Relaxed structures: VB

Superlattices of VB and TiB were built with (001) interfaces. Each has n planes of V and then n of Ti, and n was varied. Each stands free: its atoms and lattice relaxed, so the two kinds of layer share one in-plane lattice. The two pure crystals are given unstrained, in the same structure.

TiVB2 (Pmc21), 2 + 2 superlattice, relaxed in PBEsol (VASP):
{"group": "Pmc2_1", "cell": {"a": 2.979, "b": 4.424, "c": 5.838}, "sites": [["B", "2a", 0, 0.1559, 0.0287], ["B", "2b", 0.5, 0.361, 0.9676], ["Ti", "2b", 0.5, 0.1296, 0.3267], ["V", "2a", 0, 0.3745, 0.677]]}

TiVB2 (P21/m), 4 + 4 superlattice, relaxed in PBEsol (VASP):
{"group": "P2_1/m", "cell": {"a": 5.836, "b": 2.987, "c": 8.833, "beta": 90.06}, "sites": [["B", "2e", 0.0302, 0.75, 0.4487], ["B", "2e", 0.0312, 0.75, 0.9484], ["B", "2e", 0.466, 0.25, 0.1892], ["B", "2e", 0.4718, 0.25, 0.707], ["Ti", "2e", 0.1722, 0.75, 0.6945], ["Ti", "2e", 0.3243, 0.25, 0.436], ["V", "2e", 0.1798, 0.75, 0.1834], ["V", "2e", 0.3259, 0.25, 0.9416]]}
